Crystal record: LiSrMnF6 (Cc)

The starting structure is that of LiSrNiF6 (P-31c), with Ni replaced by Mn.

Method
VASP relaxed the atoms and the lattice in PBE+U, with PBE PAW potentials (Li_sv, F, Mn_pv, Sr_sv), a 520 eV cutoff, Gaussian smearing of 0.05 eV, U = 3.9 eV on Mn d and 5×5×2 k-points along the computed cell's own vectors. r2SCAN was run once at that geometry, with no U, from the same starting spins. The spins are collinear and spin–orbit coupling is left out, so no moment has an orbital part. An atom's moment is the part within a sphere round it, so the atoms' moments needn't add up to the cell's. In a test, such moments on V to Ni lay typically 0.2 to 0.4 μB from measured ordered moments. In a test, a search of spin orders like the one below ended with antiparallel spins for three in four known antiferromagnets, and with parallel ones for seven in eight ferromagnets.

Computing times, on virtual CPUs of a shared Intel Xeon server
Method | k-points | Work | Runs | Total CPU time
PBE+U (VASP) | 5×5×2 | 1 cell of 18 atoms, relaxed | 20 | 8 h
r2SCAN (VASP) | 5×5×2 | 1 cell of 18 atoms, fixed geometry | 1 | 77 min
A total includes any relaxation, mostly from another method's geometry, and further runs for band edges, spin states, other properties or references, whose cells and meshes can differ.

The PBE+U formation energy is against the pure elements, each relaxed by the same method but with no U on Mn. It includes the fitted corrections of Wang et al. (2021) that the Materials Project uses: −0.462 eV for each F and −1.668 eV for each Mn. In a test on known compounds, such values lay typically 0.05 eV per atom from measured enthalpies, and over 0.18 in one case of ten. It doesn't show whether the crystal is stable against other compounds.

Results
Net spin moment of the 18-atom cell: PBE+U gives 8.00 μB, r2SCAN gives 8.00 μB
Formation energy: PBE+U gives −3.382 eV/atom
Volume: PBE+U gives 14.18 Å³ per atom

In PBE+U the state given has parallel spins, and a gap at the computed k-points. Its spins started with sizes of 5 μB on Mn. The crystal was first relaxed from a start with parallel spins, and one other pattern of signs was then tried at that geometry. The first state was taken further. The other had antiparallel spins that cancel, and lay 9 meV per atom of Mn above it. So small a difference leaves the true order open. While the symmetry was kept, the lowest of these states had partly filled d levels and no gap. So it was relaxed again with no symmetry, which lets the d orbitals fill otherwise. That lowered it by 50 meV per atom, and gave the structure and values here. The orders weren't compared again. Any distortions of under 0.02 Å were then averaged out. The crystal started in the space group P-31c and ended in Cc. That change may belong to this one state at 0 K, and need not be seen in a sample.

Structure
The crystal is monoclinic (Cc). Its 18-atom cell in extended XYZ format, in Å:
18
Lattice="5.3356 -0.0849 -0.0261 -2.7413 4.5784 -0.0261 -0.0522 -0.0905 10.5487" pbc="T T T"
Li 0.069 3.002 2.586
Li 2.55 1.509 7.861
F 1.965 0.031 1.529
F 1.615 2.775 6.691
F -0.806 4.384 6.801
F -0.971 1.666 6.803
F 3.523 2.718 3.697
F 4.237 1.533 1.527
F 1.633 2.825 1.417
F 0.675 4.442 3.75
F 3.494 2.754 9.024
F 1.074 1.508 3.667
F 0.577 4.358 8.972
F 0.753 1.633 8.942
Mn 2.667 1.432 2.607
Mn -0.109 2.974 7.881
Sr 2.59 4.486 -0.047
Sr 2.575 4.434 5.227

Spin moments in μB, in the same order of atoms:
PBE+U: 0.00 0.00 0.00 0.05 0.00 0.00 −0.01 0.00 0.05 0.05 0.05 0.00 −0.01 0.00 3.82 3.82 0.00 0.00
r2SCAN: 0.00 0.00 0.00 0.06 0.01 0.01 0.00 0.01 0.06 0.06 0.06 0.01 0.00 0.01 3.74 3.74 0.00 0.00